Relaxed structures from a DFT study of Mn on Al's site in AlSb (F-43m)

They can include metastable forms and reference structures, such as a clean host or a free molecule. Learned potentials proposed many of the starting structures, and made any amorphous part.

A periodic cell (Al26MnSb27, charge +2, atomic moments summing to 2.8 μB), relaxed in r2SCAN+rVV10:
54
Lattice="9.2372 0 -9.2372 0 9.2372 -9.2372 9.2372 9.2372 0" pbc="T T T"
Sb 10.711 10.739 -16.919
Sb 13.859 13.84 -16.943
Sb 16.945 16.929 -16.87
Al 12.308 9.263 -15.369
Al 9.275 6.144 -15.341
Sb 13.859 10.802 -13.859
Sb 10.8 13.826 -13.877
Sb 13.857 16.905 -13.857
Sb 10.781 7.707 -13.825
Sb 7.685 10.786 -13.808
Sb 16.919 13.837 -13.841
Al 6.166 6.155 -12.298
Al 12.328 6.171 -12.298
Al 9.228 9.242 -12.287
Al 12.31 12.314 -12.3
Sb 10.765 16.913 -10.852
Sb 10.775 4.628 -10.772
Sb 7.687 7.691 -10.76
Sb 13.879 7.707 -10.784
Sb 16.975 10.746 -10.798
Sb 4.61 10.78 -10.765
Sb 10.78 10.765 -10.763
Sb 13.858 13.841 -10.772
Sb 7.715 13.861 -10.781
Mn 9.238 18.411 -9.252
Al 6.19 3.069 -9.215
Al 12.278 3.065 -9.238
Al 3.075 6.169 -9.215
Al 9.232 6.165 -9.23
Al 6.149 9.246 -9.232
Al 12.326 9.238 -9.238
Al 9.241 12.326 -9.239
Sb 7.697 4.626 -7.688
Sb 4.598 7.715 -7.691
Sb 10.788 7.687 -7.711
Sb 7.704 10.771 -7.716
Sb 13.858 10.776 -7.706
Sb 10.766 13.862 -7.697
Al 3.098 3.107 -6.175
Al 6.139 6.174 -6.163
Al 12.313 6.152 -6.173
Al 9.246 9.243 -6.181
Al 6.17 12.317 -6.172
Al 6.146 0.05 -6.121
Al 9.195 3.083 -6.13
Sb 10.788 10.785 -4.659
Sb 4.615 4.635 -4.617
Sb 7.7 7.702 -4.65
Al 3.095 0.045 -3.112
Al 0.047 3.087 -3.098
Al 6.135 3.112 -3.053
Al 9.213 6.133 -3.141
Al 6.16 9.252 -3.106
Al 6.168 6.166 -0.016

A periodic cell (Al26MnSb27, charge +2, atomic moments summing to 3.8 μB), relaxed in r2SCAN+rVV10:
54
Lattice="9.2372 0 -9.2372 0 9.2372 -9.2372 9.2372 9.2372 0" pbc="T T T"
Sb 10.782 10.707 -16.925
Sb 13.852 13.837 -16.931
Sb 16.892 16.936 -16.899
Al 9.253 6.186 -15.374
Al 12.339 9.256 -15.37
Al 9.246 12.301 -15.4
Sb 13.855 10.799 -13.856
Sb 10.78 13.837 -13.859
Sb 16.934 13.838 -13.85
Sb 13.857 16.904 -13.854
Sb 10.785 7.702 -13.835
Sb 7.699 10.782 -13.832
Al 6.169 6.161 -12.304
Al 12.307 6.157 -12.307
Al 9.236 9.25 -12.301
Al 15.362 9.242 -12.35
Al 12.306 12.326 -12.304
Sb 10.774 4.592 -10.767
Sb 7.703 7.683 -10.768
Sb 13.836 7.694 -10.782
Sb 16.915 10.708 -10.801
Sb 4.638 10.783 -10.776
Sb 10.77 10.773 -10.761
Sb 13.861 13.838 -10.776
Sb 7.703 13.876 -10.772
Sb 10.808 16.935 -10.825
Al 6.167 3.062 -9.223
Al 3.094 6.188 -9.22
Al 9.238 6.155 -9.235
Al 15.376 6.18 -9.246
Al 6.165 9.248 -9.24
Al 12.31 9.246 -9.232
Al 3.072 12.3 -9.229
Al 9.237 12.346 -9.238
Mn 9.234 18.435 -9.241
Sb 7.706 4.592 -7.698
Sb 4.636 7.702 -7.687
Sb 10.775 7.68 -7.701
Sb 7.707 10.774 -7.712
Sb 13.835 10.777 -7.691
Sb 10.77 13.877 -7.702
Al 3.076 3.119 -6.161
Al 6.164 6.157 -6.166
Al 12.31 6.159 -6.164
Al 9.239 9.248 -6.171
Al 6.17 12.326 -6.169
Al 6.134 0.049 -6.123
Sb 4.617 4.627 -4.617
Sb 7.691 7.696 -4.639
Sb 10.78 10.778 -4.641
Al 3.111 0.05 -3.106
Al 0.011 3.065 -3.072
Al 6.163 3.119 -3.073
Al 9.227 6.178 -3.104

A periodic cell (Al26MnSb27, atomic moments summing to 3.8 μB), relaxed in r2SCAN+rVV10:
54
Lattice="9.2372 0 -9.2372 0 9.2372 -9.2372 9.2372 9.2372 0" pbc="T T T"
Al 12.3 12.316 -18.45
Sb 10.754 10.752 -16.955
Sb 13.84 13.854 -16.926
Sb 16.922 16.883 -16.917
Al 9.238 6.152 -15.374
Al 12.305 9.268 -15.406
Al 9.263 12.318 -15.408
Al 15.386 12.323 -15.387
Sb 10.788 7.701 -13.856
Sb 7.714 10.784 -13.854
Sb 13.851 10.77 -13.86
Sb 10.787 13.855 -13.871
Sb 13.855 16.946 -13.856
Sb 16.924 13.856 -13.842
Al 6.163 6.179 -12.31
Al 9.247 9.238 -12.315
Al 15.402 9.271 -12.311
Al 6.164 12.317 -12.31
Al 12.324 12.324 -12.325
Al 18.452 12.323 -12.305
Sb 10.782 4.612 -10.78
Sb 7.708 7.707 -10.765
Sb 13.863 7.703 -10.783
Sb 4.618 10.784 -10.76
Sb 10.781 10.79 -10.778
Sb 16.949 10.763 -10.766
Sb 7.698 13.862 -10.775
Sb 13.869 13.856 -10.785
Sb 10.793 16.882 -10.79
Al 6.172 3.085 -9.257
Al 9.237 6.146 -9.237
Al 3.096 6.152 -9.232
Al 15.379 6.152 -9.234
Al 6.157 9.238 -9.227
Al 12.317 9.237 -9.245
Al 9.239 12.326 -9.234
Mn 9.228 18.424 -9.245
Sb 7.695 4.612 -7.691
Sb 4.617 7.701 -7.687
Sb 10.765 7.706 -7.708
Sb 7.694 10.789 -7.694
Sb 13.859 10.782 -7.713
Sb 10.782 13.857 -7.688
Al 6.173 0.032 -6.168
Al 3.08 3.076 -6.157
Al 6.157 6.16 -6.151
Al 12.311 6.177 -6.164
Al 9.228 9.238 -6.157
Sb 4.62 4.605 -4.615
Sb 7.691 7.702 -4.612
Sb 10.761 10.783 -4.617
Al 3.067 0.031 -3.065
Al 3.086 6.16 -3.078
Al 9.242 6.151 -3.096

A periodic cell (Al26MnSb27, charge -2, atomic moments summing to 4.1 μB), relaxed in r2SCAN+rVV10:
54
Lattice="9.2372 0 -9.2372 0 9.2372 -9.2372 9.2372 9.2372 0" pbc="T T T"
Al 12.313 12.313 -18.45
Sb 16.968 16.928 -16.965
Sb 10.773 10.803 -16.935
Sb 13.849 13.867 -16.934
Al 12.297 9.265 -15.415
Al 9.26 12.315 -15.397
Al 15.382 12.32 -15.384
Al 12.32 15.39 -15.389
Al 15.419 18.415 -15.418
Sb 10.771 7.695 -13.874
Sb 7.691 10.777 -13.873
Sb 13.854 10.761 -13.857
Sb 10.774 13.869 -13.858
Sb 16.933 13.871 -13.856
Sb 13.855 16.945 -13.856
Al 12.32 6.178 -12.311
Al 9.238 9.236 -12.331
Al 15.415 9.27 -12.297
Al 6.151 12.298 -12.322
Al 12.326 12.321 -12.329
Al 18.454 12.322 -12.316
Al 9.268 15.387 -12.288
Al 15.391 15.393 -12.321
Al 12.292 18.415 -12.292
Sb 10.785 4.626 -10.78
Sb 7.696 7.708 -10.779
Sb 13.88 7.699 -10.765
Sb 4.6 10.776 -10.782
Sb 10.787 10.776 -10.786
Sb 16.935 10.813 -10.779
Sb 7.69 13.845 -10.783
Sb 13.858 13.87 -10.778
Sb 10.746 16.931 -10.741
Al 15.397 12.32 -9.258
Al 12.291 15.384 -9.263
Mn 9.232 0.027 -9.239
Al 9.238 6.156 -9.236
Al 6.143 9.236 -9.237
Al 12.332 9.237 -9.235
Al 9.237 12.306 -9.238
Al 6.184 15.383 -9.203
Sb 7.693 4.627 -7.69
Sb 4.6 7.695 -7.704
Sb 10.779 7.709 -7.693
Sb 7.687 10.778 -7.688
Sb 13.875 10.778 -7.691
Sb 10.784 13.84 -7.689
Al 6.162 6.177 -6.156
Al 9.212 15.386 -6.183
Al 3.09 3.062 -6.146
Al 9.237 9.238 -6.142
Sb 4.621 4.634 -4.615
Sb 7.707 7.698 -4.595
Sb 10.783 10.778 -4.599

A periodic cell (Al26MnSb27, charge -1, atomic moments summing to 4.3 μB), relaxed in r2SCAN+rVV10:
54
Lattice="9.2372 0 -9.2372 0 9.2372 -9.2372 9.2372 9.2372 0" pbc="T T T"
Al 12.301 12.304 -18.453
Al 15.398 15.396 -18.443
Sb 10.757 10.772 -16.956
Sb 13.845 13.847 -16.939
Sb 16.911 16.92 -16.902
Al 12.297 9.273 -15.415
Al 9.259 12.304 -15.411
Al 15.385 12.319 -15.386
Al 12.316 15.39 -15.395
Al 18.45 15.392 -15.393
Al 15.394 18.46 -15.391
Sb 10.775 7.702 -13.87
Sb 7.695 10.786 -13.863
Sb 13.852 10.764 -13.859
Sb 10.77 13.848 -13.867
Sb 13.855 16.936 -13.855
Sb 16.938 13.848 -13.845
Al 6.159 6.155 -12.315
Al 12.317 6.176 -12.314
Al 9.238 9.24 -12.326
Al 15.411 9.275 -12.301
Al 12.324 12.319 -12.327
Al 18.457 12.31 -12.302
Al 9.268 15.397 -12.312
Al 12.32 18.461 -12.317
Sb 10.785 4.621 -10.781
Sb 7.702 7.705 -10.773
Sb 13.873 7.703 -10.773
Sb 4.612 10.786 -10.78
Sb 10.784 10.778 -10.78
Sb 16.945 10.787 -10.766
Sb 13.866 13.848 -10.773
Sb 7.701 13.868 -10.773
Sb 10.809 16.921 -10.798
Al 15.408 12.31 -9.253
Al 12.319 15.393 -9.261
Al 9.24 6.152 -9.234
Al 6.147 9.239 -9.238
Al 12.328 9.239 -9.235
Al 9.238 12.316 -9.236
Mn 9.226 18.419 -9.246
Sb 7.693 4.621 -7.689
Sb 4.605 7.702 -7.698
Sb 10.775 7.707 -7.695
Sb 7.691 10.778 -7.692
Sb 13.863 10.785 -7.692
Sb 10.777 13.866 -7.697
Al 3.079 3.085 -6.157
Al 6.16 6.175 -6.156
Al 9.236 9.241 -6.145
Sb 4.62 4.633 -4.616
Sb 7.701 7.702 -4.601
Sb 10.781 10.785 -4.61
Al 6.162 3.086 -3.075

A periodic cell (Al26MnSb27, charge +1, atomic moments summing to 3.3 μB), relaxed in r2SCAN+rVV10:
54
Lattice="9.2372 0 -9.2372 0 9.2372 -9.2372 9.2372 9.2372 0" pbc="T T T"
Sb 10.78 10.709 -16.929
Sb 13.849 13.845 -16.929
Sb 16.895 16.94 -16.905
Al 9.255 6.18 -15.373
Al 12.34 9.248 -15.37
Al 9.247 12.296 -15.399
Sb 13.855 10.804 -13.856
Sb 10.782 13.845 -13.862
Sb 13.858 16.911 -13.854
Sb 10.787 7.707 -13.836
Sb 7.704 10.785 -13.834
Sb 16.932 13.846 -13.847
Al 12.309 6.149 -12.309
Al 6.172 6.162 -12.3
Al 9.24 9.239 -12.301
Al 12.308 12.321 -12.307
Sb 10.776 4.596 -10.768
Sb 7.708 7.694 -10.764
Sb 13.835 7.703 -10.785
Sb 16.918 10.709 -10.797
Sb 4.64 10.785 -10.77
Sb 10.769 10.788 -10.767
Sb 13.864 13.845 -10.777
Sb 7.702 13.88 -10.772
Sb 10.803 16.94 -10.818
Al 15.373 6.174 -9.25
Al 6.166 3.059 -9.22
Al 9.238 6.143 -9.237
Al 3.097 6.182 -9.215
Al 6.171 9.24 -9.233
Al 12.302 9.237 -9.24
Al 3.074 12.295 -9.23
Al 9.236 12.337 -9.238
Mn 9.234 18.437 -9.239
Sb 7.707 4.597 -7.697
Sb 4.638 7.708 -7.685
Sb 10.768 7.689 -7.707
Sb 7.706 10.788 -7.705
Sb 13.831 10.78 -7.698
Sb 10.771 13.878 -7.702
Al 3.076 3.111 -6.159
Al 6.163 6.147 -6.163
Al 12.307 6.16 -6.168
Al 9.235 9.237 -6.173
Al 6.167 12.321 -6.166
Al 6.135 0.053 -6.127
Sb 4.62 4.627 -4.614
Sb 7.688 7.703 -4.639
Sb 10.775 10.78 -4.642
Al 3.109 0.052 -3.102
Al 0.012 3.061 -3.073
Al 6.166 3.107 -3.072
Al 9.226 6.171 -3.105
Al 6.124 9.236 -3.113

A periodic cell (Al26MnSb27, charge +3, atomic moments summing to 2.3 μB), relaxed in r2SCAN+rVV10:
54
Lattice="9.2372 0 -9.2372 0 9.2372 -9.2372 9.2372 9.2372 0" pbc="T T T"
Sb 10.727 10.76 -16.991
Sb 13.846 13.83 -16.922
Sb 16.919 16.904 -16.922
Al 12.317 9.267 -15.396
Sb 10.777 7.716 -13.86
Sb 13.857 10.8 -13.855
Sb 10.786 13.831 -13.866
Sb 16.927 13.839 -13.85
Sb 13.855 16.903 -13.857
Sb 7.697 10.782 -13.841
Al 6.17 6.151 -12.307
Al 12.325 6.188 -12.32
Al 9.229 9.249 -12.306
Al 15.397 9.259 -12.31
Al 12.304 12.315 -12.302
Sb 10.779 4.647 -10.783
Sb 7.695 7.685 -10.779
Sb 13.857 7.71 -10.772
Sb 4.638 10.785 -10.78
Sb 10.773 10.755 -10.769
Sb 7.704 13.837 -10.77
Sb 13.863 13.838 -10.791
Sb 10.798 16.901 -10.786
Sb 16.969 10.778 -10.732
Mn 9.226 18.402 -9.25
Al 6.151 3.097 -9.184
Al 3.114 6.128 -9.186
Al 9.235 6.174 -9.237
Al 6.167 9.249 -9.245
Al 12.311 9.246 -9.223
Al 9.24 12.315 -9.234
Sb 7.69 4.647 -7.692
Sb 4.619 7.715 -7.697
Sb 10.776 7.681 -7.697
Sb 7.705 10.755 -7.702
Sb 13.837 10.783 -7.692
Sb 10.774 13.837 -7.699
Al 9.195 3.092 -6.162
Al 12.305 6.149 -6.167
Al 9.247 9.246 -6.162
Al 6.176 12.316 -6.167
Al 6.14 0.05 -6.139
Al 3.084 3.099 -6.146
Al 0.048 6.133 -6.128
Al 6.154 6.188 -6.145
Sb 4.615 4.638 -4.62
Sb 7.701 7.71 -4.61
Sb 10.777 10.78 -4.631
Al 3.099 0.05 -3.095
Al 0.046 3.094 -3.078
Al 6.154 3.107 -3.087
Al 9.202 6.129 -3.104
Al 3.079 3.095 -0.047
Al 6.13 6.128 -0.039

A periodic cell (Al26MnSb27, charge +3, atomic moments summing to 3.3 μB), relaxed in r2SCAN+rVV10:
54
Lattice="9.2372 0 -9.2372 0 9.2372 -9.2372 9.2372 9.2372 0" pbc="T T T"
Sb 10.715 10.733 -16.911
Sb 13.865 13.835 -16.948
Sb 16.944 16.926 -16.861
Al 12.304 9.272 -15.365
Al 9.277 6.152 -15.338
Sb 13.863 10.793 -13.864
Sb 10.799 13.814 -13.875
Sb 13.858 16.89 -13.857
Sb 10.781 7.702 -13.815
Sb 7.678 10.786 -13.806
Sb 16.925 13.831 -13.844
Al 6.166 6.152 -12.299
Al 12.327 6.178 -12.287
Al 9.219 9.256 -12.287
Al 12.313 12.319 -12.3
Sb 10.763 16.911 -10.859
Sb 10.773 4.615 -10.767
Sb 7.684 7.68 -10.761
Sb 13.886 7.705 -10.782
Sb 16.968 10.743 -10.81
Sb 4.603 10.776 -10.772
Sb 10.777 10.756 -10.763
Sb 13.854 13.836 -10.768
Sb 7.716 13.857 -10.784
Mn 9.235 18.418 -9.253
Al 6.191 3.07 -9.22
Al 12.277 3.066 -9.229
Al 3.066 6.178 -9.219
Al 9.23 6.171 -9.229
Al 6.143 9.259 -9.238
Al 12.33 9.253 -9.232
Al 9.239 12.337 -9.237
Sb 7.695 4.617 -7.686
Sb 4.589 7.713 -7.695
Sb 10.79 7.678 -7.71
Sb 7.706 10.758 -7.715
Sb 13.867 10.77 -7.697
Sb 10.764 13.858 -7.694
Al 3.103 3.115 -6.178
Al 12.313 6.15 -6.173
Al 6.136 6.186 -6.172
Al 9.255 9.257 -6.177
Al 6.173 12.328 -6.173
Al 6.145 0.043 -6.112
Al 9.196 3.084 -6.13
Sb 7.702 7.694 -4.659
Sb 10.798 10.783 -4.659
Sb 4.614 4.636 -4.618
Al 3.097 0.038 -3.118
Al 0.047 3.088 -3.1
Al 6.129 3.122 -3.052
Al 9.214 6.138 -3.145
Al 6.162 9.259 -3.114
Al 6.176 6.177 -0.013

A periodic cell (Al63MnSb64, atomic moments summing to 3.8 μB), relaxed in r2SCAN+rVV10:
128
Lattice="-12.3163 0 12.3163 0 12.3163 12.3163 -12.3163 12.3163 0" pbc="T T T"
Al -3.06 0.005 3.061
Al -9.232 6.149 3.086
Al -3.073 6.149 3.077
Al -12.322 9.225 3.095
Al -6.161 9.241 3.085
Sb -4.612 4.604 4.616
Sb -7.69 7.688 4.626
Sb -10.767 10.776 4.611
Sb -13.839 13.856 4.607
Al -6.158 0.021 6.159
Al -6.155 6.142 6.16
Al -12.312 6.158 6.172
Al -15.385 9.247 6.16
Al -9.232 9.24 6.157
Al -3.083 9.24 6.166
Al -12.303 12.316 6.152
Al -15.378 15.394 6.155
Sb -7.7 4.604 7.703
Sb -10.767 7.7 7.705
Sb -4.617 7.683 7.699
Sb -13.845 10.787 7.701
Sb -7.69 10.778 7.696
Sb -16.928 13.867 7.704
Sb -10.77 13.862 7.698
Sb -13.846 16.939 7.697
Al -9.24 6.148 9.242
Al -15.4 6.172 9.231
Al -18.474 9.247 9.249
Al -12.314 9.236 9.242
Al -6.149 9.24 9.233
Al -15.391 12.32 9.242
Al -9.233 12.318 9.233
Al -12.309 15.4 9.239
Al -15.391 18.469 9.242
Al -9.257 0.004 9.255
Al -18.479 15.393 9.253
Sb -10.78 4.6 10.775
Sb -13.851 7.694 10.782
Sb -7.702 7.704 10.764
Sb -16.932 10.787 10.788
Sb -10.775 10.784 10.777
Sb -4.608 10.78 10.767
Sb -20.026 13.855 10.793
Sb -13.853 13.867 10.78
Sb -7.697 13.864 10.769
Sb -16.939 16.938 10.786
Sb -10.778 16.947 10.781
Sb -13.86 20.019 10.772
Al -12.318 6.143 12.315
Al -18.46 6.158 12.322
Al -6.178 6.157 12.312
Al -15.393 9.236 12.318
Al -9.24 9.235 12.313
Al -3.093 9.229 12.321
Al -18.482 12.315 12.33
Al -12.316 12.322 12.317
Al -6.152 12.317 12.302
Al -21.563 15.399 12.345
Al -15.396 15.401 12.323
Al -9.235 15.401 12.312
Al -12.316 18.491 12.318
Al -9.226 21.541 12.314
Mn -12.317 24.613 12.316
Sb -10.783 7.694 13.848
Sb -7.702 10.787 13.843
Sb -4.604 13.855 13.837
Sb -13.856 4.6 13.854
Sb -16.928 7.701 13.868
Sb -20.024 10.776 13.866
Sb -13.857 10.784 13.855
Sb -23.096 13.848 13.856
Sb -16.937 13.863 13.861
Sb -10.779 13.868 13.854
Sb -20.02 16.944 13.866
Sb -13.854 16.946 13.855
Sb -7.689 16.933 13.854
Sb -16.954 19.996 13.854
Sb -10.769 20.01 13.869
Sb -13.86 23.039 13.863
Al -9.234 6.175 15.4
Al -12.318 9.236 15.39
Al -6.16 9.248 15.382
Al -21.557 12.346 15.393
Al -15.401 12.317 15.397
Al -9.242 12.32 15.39
Al -24.601 15.401 15.389
Al -18.482 15.4 15.399
Al -12.322 15.4 15.397
Al -6.148 15.389 15.384
Al -15.398 18.477 15.397
Sb -13.866 7.705 16.93
Sb -16.937 10.779 16.942
Sb -10.789 10.787 16.93
Sb -20.01 13.859 16.939
Sb -13.865 13.862 16.934
Sb -7.702 13.865 16.929
Sb -23.082 16.944 16.934
Sb -16.941 16.94 16.933
Sb -10.781 16.932 16.944
Sb -20.009 20.034 16.939
Sb -16.934 23.094 16.933
Sb -13.857 19.997 16.953
Al -12.321 6.157 18.456
Al -9.25 9.247 18.472
Al -18.479 12.324 18.47
Al -12.33 12.317 18.479
Al -21.548 15.4 18.471
Al -15.405 15.401 18.476
Al -9.249 15.389 18.483
Al -18.475 18.484 18.473
Sb -13.866 10.78 20.023
Sb -16.947 13.856 20.001
Sb -10.795 13.856 20.026
Sb -20.013 16.942 20.01
Sb -13.867 16.946 20.008
Sb -23.095 19.996 19.995
Sb -16.941 20.032 20.009
Sb -20.016 23.094 20.014
Al -12.31 9.227 21.536
Al -18.471 15.4 21.545
Al -15.396 12.351 21.551
Al -12.352 15.402 21.557
Al -21.552 18.477 21.552
Sb -13.855 13.847 23.091
Sb -16.938 16.947 23.082
Sb -19.997 19.998 23.094
Sb -23.089 23.038 23.087
Al -15.389 15.401 24.598

A periodic cell (Al63MnSb64, charge +1, atomic moments summing to 3.3 μB), relaxed in r2SCAN+rVV10:
128
Lattice="-12.3163 0 12.3163 0 12.3163 12.3163 -12.3163 12.3163 0" pbc="T T T"
Al -6.149 6.156 0.006
Al -3.104 0.02 3.103
Al -6.166 3.093 3.075
Al -3.071 6.144 3.071
Al -9.243 6.172 3.075
Al -6.151 9.228 3.084
Al -12.312 9.258 3.094
Al -12.308 15.371 3.075
Sb -4.614 4.617 4.614
Sb -7.7 7.693 4.62
Sb -10.766 10.781 4.634
Sb -13.854 13.853 4.633
Al -0.005 6.153 6.146
Al -3.087 9.23 6.144
Al -6.158 0.033 6.159
Al -3.075 3.094 6.166
Al -12.313 6.157 6.168
Al -6.163 6.151 6.157
Al -15.386 9.244 6.176
Al -9.235 9.229 6.168
Al -12.312 12.314 6.174
Al -6.161 12.305 6.156
Al -9.231 15.396 6.173
Sb -7.706 4.614 7.703
Sb -10.777 7.69 7.709
Sb -4.625 7.693 7.692
Sb -13.848 10.777 7.718
Sb -7.71 10.779 7.702
Sb -16.924 13.865 7.709
Sb -10.776 13.861 7.709
Sb -13.85 16.946 7.707
Al -9.214 0.02 9.212
Al -6.15 3.093 9.242
Al -9.246 6.144 9.245
Al -15.387 6.153 9.245
Al -3.078 6.173 9.238
Al -18.46 9.245 9.249
Al -12.313 9.229 9.248
Al -6.172 9.23 9.229
Al -15.385 12.324 9.248
Al -9.245 12.315 9.246
Al -12.314 15.404 9.244
Al -6.164 15.392 9.238
Al -9.246 18.488 9.247
Sb -10.787 4.588 10.782
Sb -13.85 7.687 10.783
Sb -7.709 7.69 10.776
Sb -16.915 10.777 10.785
Sb -10.783 10.773 10.785
Sb -4.637 10.781 10.763
Sb -20.001 13.852 10.779
Sb -13.848 13.866 10.785
Sb -7.708 13.861 10.778
Sb -16.925 16.946 10.782
Sb -10.783 16.948 10.784
Sb -13.854 20.033 10.777
Al -12.318 6.143 12.316
Al -6.168 6.155 12.31
Al -15.385 9.229 12.32
Al -9.247 9.229 12.315
Al -21.543 9.259 12.324
Al -3.091 9.259 12.305
Al -18.459 12.314 12.321
Al -12.315 12.32 12.318
Al -6.171 12.316 12.313
Al -21.559 15.371 12.321
Al -15.388 15.404 12.319
Al -9.242 15.405 12.316
Al -3.074 15.372 12.303
Al -12.315 18.497 12.318
Mn -12.317 24.609 12.316
Sb -13.85 4.587 13.848
Sb -7.714 10.777 13.85
Sb -16.924 7.69 13.858
Sb -10.782 7.684 13.851
Sb -20 10.781 13.868
Sb -13.848 10.772 13.851
Sb -23.074 13.797 13.876
Sb -16.924 13.861 13.857
Sb -10.783 13.868 13.85
Sb -4.628 13.856 13.853
Sb -20.016 16.92 13.865
Sb -13.85 16.949 13.851
Sb -7.707 16.947 13.853
Sb -16.946 20.019 13.856
Sb -10.779 20.038 13.857
Sb -13.884 23.098 13.886
Al -9.242 6.154 15.391
Al -12.317 9.229 15.387
Al -6.17 9.25 15.39
Al -21.522 12.324 15.429
Al -15.386 12.315 15.388
Al -9.248 12.323 15.386
Al -18.461 15.396 15.401
Al -12.317 15.405 15.391
Al -15.386 18.49 15.388
Sb -13.857 7.69 16.924
Sb -16.931 10.78 16.923
Sb -10.783 10.776 16.919
Sb -13.856 13.861 16.925
Sb -7.709 13.864 16.924
Sb -23.084 16.92 16.934
Sb -10.782 16.948 16.926
Sb -16.925 16.953 16.934
Sb -20.014 20.009 16.93
Sb -13.855 20.018 16.947
Sb -19.994 13.868 16.956
Sb -16.948 23.083 16.956
Al -9.24 9.247 18.46
Al -12.32 12.316 18.461
Al -15.396 15.393 18.469
Al -9.244 15.409 18.465
Al -18.471 18.483 18.478
Sb -13.869 10.78 19.996
Sb -16.958 13.861 19.991
Sb -10.781 13.857 20.004
Sb -13.861 16.926 20.015
Sb -20.014 16.952 20.025
Sb -23.091 20.016 19.999
Sb -16.929 20.01 20.024
Sb -19.994 23.083 20.001
Al -12.324 9.256 21.537
Al -15.427 12.324 21.521
Al -12.332 15.371 21.558
Sb -13.873 13.794 23.075
Sb -16.934 16.926 23.086
Sb -20.005 20.016 23.095
Sb -23.065 23.098 23.063

A periodic cell (Al63MnSb64, charge -1, atomic moments summing to 4.3 μB), relaxed in r2SCAN+rVV10:
128
Lattice="-12.3163 0 12.3163 0 12.3163 12.3163 -12.3163 12.3163 0" pbc="T T T"
Al -6.154 3.082 3.079
Al -9.24 6.167 3.076
Sb -4.618 4.631 4.618
Sb -7.697 7.708 4.617
Sb -10.784 10.779 4.604
Sb -13.862 13.856 4.611
Al -12.321 12.316 6.148
Al -9.238 3.082 6.162
Al -3.079 3.082 6.154
Al -12.32 6.159 6.16
Al -6.157 6.17 6.159
Al -9.245 9.249 6.151
Sb -7.698 4.631 7.698
Sb -10.776 7.703 7.695
Sb -4.616 7.71 7.699
Sb -13.862 10.775 7.691
Sb -7.698 10.78 7.696
Sb -16.939 13.86 7.694
Sb -10.781 13.857 7.692
Sb -13.857 16.942 7.694
Al -6.163 3.081 9.238
Al -9.242 6.164 9.243
Al -3.076 6.167 9.24
Al -12.32 9.241 9.234
Al -6.152 9.251 9.244
Al -15.401 12.316 9.231
Al -9.236 12.323 9.236
Al -12.319 15.399 9.232
Al -9.236 18.467 9.234
Sb -10.776 4.612 10.775
Sb -13.854 7.696 10.776
Sb -7.697 7.707 10.777
Sb -16.942 10.776 10.77
Sb -10.778 10.783 10.774
Sb -4.606 10.781 10.783
Sb -20.022 13.856 10.77
Sb -13.86 13.857 10.771
Sb -7.693 13.856 10.781
Sb -16.938 16.942 10.774
Sb -10.781 16.934 10.778
Sb -13.856 20.022 10.777
Al -18.472 6.16 12.314
Al -12.316 6.151 12.316
Al -6.16 6.162 12.318
Al -15.397 9.241 12.31
Al -9.237 9.244 12.319
Al -18.484 12.316 12.311
Al -12.315 12.325 12.316
Al -6.149 12.317 12.322
Al -21.562 15.385 12.334
Al -15.399 15.399 12.312
Al -9.234 15.4 12.316
Al -12.317 18.482 12.316
Al -15.393 21.552 12.345
Mn -12.317 24.601 12.316
Sb -20.028 10.779 13.848
Sb -16.939 13.856 13.85
Sb -20.013 16.937 13.843
Sb -13.857 4.613 13.856
Sb -16.935 7.705 13.855
Sb -10.778 7.699 13.853
Sb -13.858 10.784 13.852
Sb -7.692 10.776 13.862
Sb -23.096 13.865 13.852
Sb -10.77 13.86 13.86
Sb -4.612 13.857 13.862
Sb -13.854 16.933 13.851
Sb -7.695 16.941 13.857
Sb -16.942 20.005 13.86
Sb -10.777 20.021 13.855
Sb -13.876 23.074 13.877
Al -15.389 6.165 15.39
Al -9.242 6.15 15.39
Al -12.313 9.245 15.394
Al -18.48 9.251 15.388
Al -21.57 12.342 15.378
Al -15.396 12.324 15.395
Al -9.232 12.316 15.4
Al -24.615 15.385 15.385
Al -18.483 15.393 15.391
Al -12.315 15.399 15.398
Al -15.4 18.466 15.396
Al -18.476 21.545 15.402
Al -12.347 21.549 15.394
Al -15.397 24.605 15.397
Sb -13.855 7.708 16.935
Sb -16.934 10.782 16.934
Sb -10.771 10.777 16.941
Sb -20.014 13.847 16.934
Sb -13.851 13.857 16.939
Sb -7.696 13.861 16.937
Sb -23.106 16.938 16.935
Sb -16.937 16.922 16.933
Sb -10.775 16.941 16.937
Sb -20.017 20 16.933
Sb -13.863 20.001 16.942
Sb -16.946 23.091 16.944
Al -12.314 6.163 18.472
Al -15.388 9.251 18.48
Al -18.476 12.32 18.473
Al -12.311 12.317 18.484
Al -6.159 12.315 18.474
Al -21.558 15.394 18.464
Al -15.395 15.393 18.48
Al -18.475 18.464 18.475
Al -21.547 21.546 18.474
Al -15.404 21.546 18.474
Sb -13.849 10.781 20.027
Sb -16.94 13.848 20.01
Sb -10.77 13.857 20.02
Sb -20.016 16.922 20.013
Sb -13.845 16.932 20.012
Sb -23.089 20.006 20.008
Sb -16.932 20 20.017
Sb -20.005 23.091 20.003
Al -18.475 21.546 21.546
Al -15.383 12.345 21.566
Al -18.468 15.394 21.555
Al -12.335 15.383 21.564
Al -15.392 18.463 21.556
Al -24.604 21.553 21.557
Al -21.553 24.605 21.552
Sb -13.855 13.862 23.096
Sb -16.936 16.934 23.105
Sb -20.006 20.002 23.087
Sb -23.072 23.075 23.073
Al -15.386 15.384 24.616
Al -21.555 21.55 24.602
